Relaxed structures: Sn2S3Te

In Sn2S3Te, one Te atom in 4 was replaced by Sb or Bi. All runs used one cell of 24 atoms, in which the atoms and the lattice relaxed.

Sn2S3Te (P3m1), relaxed in PBE+D3(BJ) (GPAW):
{"group": "P3m1", "cell": {"a": 3.749, "c": 11.948}, "sites": [["S", "1a", 0, 0, 0.5017], ["S", "1b", "1/3", "2/3", 0.7345], ["S", "1c", "2/3", "1/3", 0.2581], ["Sn", "1b", "1/3", "2/3", 0.3809], ["Sn", "1c", "2/3", "1/3", 0.8559], ["Te", "1a", 0, 0, 0.0189]]}

Sb substituting for Te in Sn2S3Te (P3m1), 1 in 4, relaxed in PBE+D3(BJ) (GPAW):
{"group": "P3m1", "cell": {"a": 7.432, "c": 12.096}, "sites": [["S", "1a", 0, 0, 0.4982], ["S", "1b", "1/3", "2/3", 0.7407], ["S", "1c", "2/3", "1/3", 0.263], ["S", "3d", 0.1703, 0.3407, 0.2686], ["S", "3d", 0.3313, 0.1657, 0.7418], ["S", "3d", 0.5001, 0.0003, 0.4987], ["Sb", "1a", 0, 0, 0.9729], ["Sn", "1b", "1/3", "2/3", 0.1423], ["Sn", "1c", "2/3", "1/3", 0.6197], ["Sn", "3d", 0.1667, 0.3335, 0.6187], ["Sn", "3d", 0.3272, 0.1636, 0.1476], ["Te", "3d", 0.5, 0.0001, 0.9789]]}

Bi substituting for Te in Sn2S3Te (P3m1), 1 in 4, relaxed in PBE+D3(BJ) (GPAW):
24
Lattice="7.4865 0.016 -0.0696 -3.7294 6.3781 -0.1075 -0.1169 -0.276 12.4426" pbc="T T T"
Sn 5.642 0.859 1.765
Sn -0.099 4.172 1.77
Sn 3.598 4.009 1.855
Sn 1.671 0.851 2.112
S 3.703 1.868 3.24
S 1.745 5.192 3.272
S -0.119 2.121 3.379
S -1.952 5.088 3.379
S 5.514 3.067 6.101
S 3.66 -0.128 6.198
S 7.392 -0.119 6.151
S 1.8 3.077 6.152
Sn -0.078 2.034 7.619
Sn 3.686 2.03 7.621
Sn -1.934 5.217 7.561
Sn 1.8 5.23 7.567
S 1.792 1 9.112
S 5.598 0.998 9.118
S -0.075 4.175 9.062
S 3.693 4.236 9.06
Bi -3.093 6.029 11.711
Te 3.572 -0.093 11.972
Te 5.373 3.124 12.065
Te 1.545 2.85 12.185
